Monoclinic Sc2AlInN4 from first principles

This crystal was modelled from ScInN2 (C2/m; itself made from ScN by substitution) by replacing 50% of the In by Al in an ordered pattern.

PBEsol: plane-wave DFT (our DFT code), gave the structure
B3LYP: hybrid DFT (VASP), at the PBEsol geometry
SevenNet-l3i5: machine-learned potential, relaxed for itself

Property | Method and value
Band gap (eV) | PBEsol gives 1.26, B3LYP gives 2.91
Formation energy (eV/atom) | PBEsol gives −1.223, SevenNet-l3i5 gives −1.125
Volume per atom (Å³) | PBEsol gives 10.82, SevenNet-l3i5 gives 11.20
Mean static permittivity | PBEsol gives 41.2
Bulk modulus (GPa) | PBEsol gives 208, SevenNet-l3i5 gives 200
Harmonic-mean electron mass (m_e) | PBEsol gives 0.523

In PBEsol the gap is indirect; the valence edge is mainly N p; the conduction edge is mainly Sc d.

At 0 K, PBEsol finds no imaginary vibration at the zone centre. Its PBEsol energy of mixing from ScInN2 and ScAlN2 in the C2/m structure is +27 meV/atom.

data_Sc2AlInN4
_symmetry_space_group_name_H-M 'Cm'
_symmetry_Int_Tables_number 8
_cell_length_a 10.391
_cell_length_b 3.131
_cell_length_c 5.396
_cell_angle_alpha 90
_cell_angle_beta 99.47
_cell_angle_gamma 90
loop_
_atom_site_label
_atom_site_fract_x
_atom_site_fract_y
_atom_site_fract_z
N1 0.7419 0 0.2506
N2 0.5138 0 0.4855
N3 0.242 0 0.7425
N4 0.0032 0 0.0192
Sc1 0.6243 0 0.8728
Sc2 0.3748 0 0.1327
Al1 0.1246 0 0.3711
In1 0.8754 0 0.6257

Sc has 6 N at 2.17 to 2.32 Å; Al has 6 N at 2.10 to 2.17 Å; In has 6 N at 2.25 to 2.33 Å.

Computing times, on virtual CPUs of a shared Intel Xeon (Granite Rapids) server
Method | k-points | One run
PBEsol (our DFT code) | 8×8×4 | 52 s on 1 CPU
r2SCAN+D3(BJ) (our DFT code) | 8×8×4 | 41 s on 1 CPU
B3LYP (VASP) | 4×4×3 | not given
SevenNet-l3i5 | n/a | 1 s on 1 CPU
One run is the wall time to compute the 8-atom cell from scratch, at fixed geometry with those k-points, plus any analysis of its bands, orbitals and charges, which differs between methods.